Relaxed structures: MgYAlGe2

In MgYAlGe2, every Ge atom was replaced by Si, Sn or Pb. Each began in the structure of MgYAlGe2, and the atoms and the lattice relaxed within its symmetry.

MgYAlGe2 (P3m1), relaxed in vdW-DF3-opt1 (Quantum ESPRESSO):
{"group": "P3m1", "cell": {"a": 4.247, "c": 6.837}, "sites": [["Al", "1c", "2/3", "1/3", 0.6238], ["Ge", "1b", "1/3", "2/3", 0.7546], ["Ge", "1c", "2/3", "1/3", 0.2369], ["Mg", "1b", "1/3", "2/3", 0.3558], ["Y", "1a", 0, 0, 0.9996]]}

MgYAlGe2 (P3m1), relaxed in HSE03 (our DFT code):
{"group": "P3m1", "cell": {"a": 4.275, "c": 6.895}, "sites": [["Al", "1c", "2/3", "1/3", 0.622], ["Ge", "1b", "1/3", "2/3", 0.752], ["Ge", "1c", "2/3", "1/3", 0.2395], ["Mg", "1b", "1/3", "2/3", 0.3562], ["Y", "1a", 0, 0, 0.0011]]}

MgYAlGe2 (P3m1), relaxed in LDA (SIESTA):
{"group": "P3m1", "cell": {"a": 4.219, "c": 6.764}, "sites": [["Al", "1c", "2/3", "1/3", 0.6247], ["Ge", "1b", "1/3", "2/3", 0.7562], ["Ge", "1c", "2/3", "1/3", 0.2351], ["Mg", "1b", "1/3", "2/3", 0.3558], ["Y", "1a", 0, 0, 0.9988]]}

MgYAlSi2 (P3m1), relaxed in PBEsol (our DFT code):
{"group": "P3m1", "cell": {"a": 4.214, "c": 6.747}, "sites": [["Al", "1c", "2/3", "1/3", 0.6261], ["Mg", "1b", "1/3", "2/3", 0.3558], ["Si", "1b", "1/3", "2/3", 0.7535], ["Si", "1c", "2/3", "1/3", 0.238], ["Y", "1a", 0, 0, 0.9973]]}

MgYAlSi2 (P3m1), relaxed in vdW-DF3-opt1 (Quantum ESPRESSO):
{"group": "P3m1", "cell": {"a": 4.228, "c": 6.784}, "sites": [["Al", "1c", "2/3", "1/3", 0.6256], ["Mg", "1b", "1/3", "2/3", 0.3553], ["Si", "1b", "1/3", "2/3", 0.7531], ["Si", "1c", "2/3", "1/3", 0.2385], ["Y", "1a", 0, 0, 0.9982]]}

MgYAlSi2 (P3m1), relaxed in r2SCAN+SOC (our DFT code):
{"group": "P3m1", "cell": {"a": 4.235, "c": 6.853}, "sites": [["Al", "1c", "2/3", "1/3", 0.6228], ["Mg", "1b", "1/3", "2/3", 0.3572], ["Si", "1b", "1/3", "2/3", 0.7485], ["Si", "1c", "2/3", "1/3", 0.2422], ["Y", "1a", 0, 0, 0]]}

MgYAlSi2 (P3m1), relaxed in HSE06 (our DFT code):
{"group": "P3m1", "cell": {"a": 4.235, "c": 6.82}, "sites": [["Al", "1c", "2/3", "1/3", 0.6235], ["Mg", "1b", "1/3", "2/3", 0.3554], ["Si", "1b", "1/3", "2/3", 0.75], ["Si", "1c", "2/3", "1/3", 0.2415], ["Y", "1a", 0, 0, 0.0002]]}

MgYAlSi2 (P3m1), relaxed in HSE03 (our DFT code):
{"group": "P3m1", "cell": {"a": 4.238, "c": 6.819}, "sites": [["Al", "1c", "2/3", "1/3", 0.6242], ["Mg", "1b", "1/3", "2/3", 0.3552], ["Si", "1b", "1/3", "2/3", 0.75], ["Si", "1c", "2/3", "1/3", 0.2411], ["Y", "1a", 0, 0, 0.0002]]}

MgYAlSn2 (P3m1), relaxed in PBEsol (our DFT code):
{"group": "P3m1", "cell": {"a": 4.531, "c": 7.176}, "sites": [["Al", "1c", "2/3", "1/3", 0.6238], ["Mg", "1b", "1/3", "2/3", 0.3564], ["Sn", "1b", "1/3", "2/3", 0.76], ["Sn", "1c", "2/3", "1/3", 0.2311], ["Y", "1a", 0, 0, 0.9995]]}

MgYAlSn2 (P3m1), relaxed in vdW-DF3-opt1 (Quantum ESPRESSO):
{"group": "P3m1", "cell": {"a": 4.539, "c": 7.213}, "sites": [["Al", "1c", "2/3", "1/3", 0.623], ["Mg", "1b", "1/3", "2/3", 0.3565], ["Sn", "1b", "1/3", "2/3", 0.7599], ["Sn", "1c", "2/3", "1/3", 0.2312], ["Y", "1a", 0, 0, 0.0001]]}

MgYAlSn2 (P3m1), relaxed in r2SCAN+SOC (our DFT code):
{"group": "P3m1", "cell": {"a": 4.548, "c": 7.304}, "sites": [["Al", "1c", "2/3", "1/3", 0.6204], ["Mg", "1b", "1/3", "2/3", 0.3585], ["Sn", "1b", "1/3", "2/3", 0.7548], ["Sn", "1c", "2/3", "1/3", 0.2353], ["Y", "1a", 0, 0, 0.0017]]}

MgYAlSn2 (P3m1), relaxed in HSE06 (our DFT code):
{"group": "P3m1", "cell": {"a": 4.556, "c": 7.258}, "sites": [["Al", "1c", "2/3", "1/3", 0.6226], ["Mg", "1b", "1/3", "2/3", 0.3553], ["Sn", "1b", "1/3", "2/3", 0.756], ["Sn", "1c", "2/3", "1/3", 0.2347], ["Y", "1a", 0, 0, 0.0022]]}

MgYAlSn2 (P3m1), relaxed in HSE03 (our DFT code):
{"group": "P3m1", "cell": {"a": 4.561, "c": 7.262}, "sites": [["Al", "1c", "2/3", "1/3", 0.6228], ["Mg", "1b", "1/3", "2/3", 0.3552], ["Sn", "1b", "1/3", "2/3", 0.7562], ["Sn", "1c", "2/3", "1/3", 0.2344], ["Y", "1a", 0, 0, 0.0021]]}

MgYAlPb2 (P3m1), relaxed in vdW-DF3-opt1 (Quantum ESPRESSO):
{"group": "P3m1", "cell": {"a": 4.608, "c": 7.314}, "sites": [["Al", "1c", "2/3", "1/3", 0.6203], ["Mg", "1b", "1/3", "2/3", 0.359], ["Pb", "1b", "1/3", "2/3", 0.7644], ["Pb", "1c", "2/3", "1/3", 0.2263], ["Y", "1a", 0, 0, 0.0007]]}

MgYAlPb2 (P3m1), relaxed in r2SCAN+SOC (our DFT code):
{"group": "P3m1", "cell": {"a": 4.597, "c": 7.383}, "sites": [["Al", "1c", "2/3", "1/3", 0.618], ["Mg", "1b", "1/3", "2/3", 0.3611], ["Pb", "1b", "1/3", "2/3", 0.7589], ["Pb", "1c", "2/3", "1/3", 0.2309], ["Y", "1a", 0, 0, 0.0018]]}

MgYAlPb2 (P3m1), relaxed in HSE06 (our DFT code):
{"group": "P3m1", "cell": {"a": 4.617, "c": 7.355}, "sites": [["Al", "1c", "2/3", "1/3", 0.6193], ["Mg", "1b", "1/3", "2/3", 0.3583], ["Pb", "1b", "1/3", "2/3", 0.7603], ["Pb", "1c", "2/3", "1/3", 0.2303], ["Y", "1a", 0, 0, 0.0025]]}

MgYAlPb2 (P3m1), relaxed in HSE03 (our DFT code):
{"group": "P3m1", "cell": {"a": 4.625, "c": 7.359}, "sites": [["Al", "1c", "2/3", "1/3", 0.6198], ["Mg", "1b", "1/3", "2/3", 0.3581], ["Pb", "1b", "1/3", "2/3", 0.7605], ["Pb", "1c", "2/3", "1/3", 0.2298], ["Y", "1a", 0, 0, 0.0025]]}

MgYAlPb2 (P3m1), relaxed in LDA (SIESTA):
{"group": "P3m1", "cell": {"a": 4.566, "c": 7.232}, "sites": [["Al", "1c", "2/3", "1/3", 0.621], ["Mg", "1b", "1/3", "2/3", 0.3592], ["Pb", "1b", "1/3", "2/3", 0.7652], ["Pb", "1c", "2/3", "1/3", 0.2249], ["Y", "1a", 0, 0, 0.0005]]}

MgYAlSn2 (P3m1), held on the lattice of MgYAlGe2, relaxed in r2SCAN (our DFT code):
{"group": "P3m1", "cell": {"a": 4.263, "c": 6.912}, "sites": [["Al", "1c", "2/3", "1/3", 0.6202], ["Mg", "1b", "1/3", "2/3", 0.3634], ["Sn", "1b", "1/3", "2/3", 0.7581], ["Sn", "1c", "2/3", "1/3", 0.2322], ["Y", "1a", 0, 0, 0.9969]]}

MgYAlSn2 (P3m1), held on the lattice of MgYAlGe2, relaxed in PBEsol (our DFT code):
{"group": "P3m1", "cell": {"a": 4.248, "c": 6.818}, "sites": [["Al", "1c", "2/3", "1/3", 0.6224], ["Mg", "1b", "1/3", "2/3", 0.3622], ["Sn", "1b", "1/3", "2/3", 0.7622], ["Sn", "1c", "2/3", "1/3", 0.2283], ["Y", "1a", 0, 0, 0.9956]]}

MgYAlSn2 (P3m1), held on the lattice of MgYAlGe2, relaxed in vdW-DF3-opt1 (Quantum ESPRESSO):
{"group": "P3m1", "cell": {"a": 4.247, "c": 6.836}, "sites": [["Al", "1c", "2/3", "1/3", 0.6218], ["Mg", "1b", "1/3", "2/3", 0.3623], ["Sn", "1b", "1/3", "2/3", 0.7616], ["Sn", "1c", "2/3", "1/3", 0.229], ["Y", "1a", 0, 0, 0.9961]]}

MgYAlSn2 (P3m1), held on the lattice of MgYAlGe2, relaxed in r2SCAN+SOC (our DFT code):
{"group": "P3m1", "cell": {"a": 4.263, "c": 6.912}, "sites": [["Al", "1c", "2/3", "1/3", 0.6203], ["Mg", "1b", "1/3", "2/3", 0.3633], ["Sn", "1b", "1/3", "2/3", 0.758], ["Sn", "1c", "2/3", "1/3", 0.2323], ["Y", "1a", 0, 0, 0.9969]]}

MgYAlSn2 (P3m1), held on the lattice of MgYAlGe2, relaxed in HSE06 (our DFT code):
{"group": "P3m1", "cell": {"a": 4.271, "c": 6.896}, "sites": [["Al", "1c", "2/3", "1/3", 0.6216], ["Mg", "1b", "1/3", "2/3", 0.3613], ["Sn", "1b", "1/3", "2/3", 0.7589], ["Sn", "1c", "2/3", "1/3", 0.2313], ["Y", "1a", 0, 0, 0.9975]]}

MgYAlSn2 (P3m1), held on the lattice of MgYAlGe2, relaxed in HSE03 (our DFT code):
{"group": "P3m1", "cell": {"a": 4.275, "c": 6.896}, "sites": [["Al", "1c", "2/3", "1/3", 0.6219], ["Mg", "1b", "1/3", "2/3", 0.3613], ["Sn", "1b", "1/3", "2/3", 0.7591], ["Sn", "1c", "2/3", "1/3", 0.2311], ["Y", "1a", 0, 0, 0.9973]]}
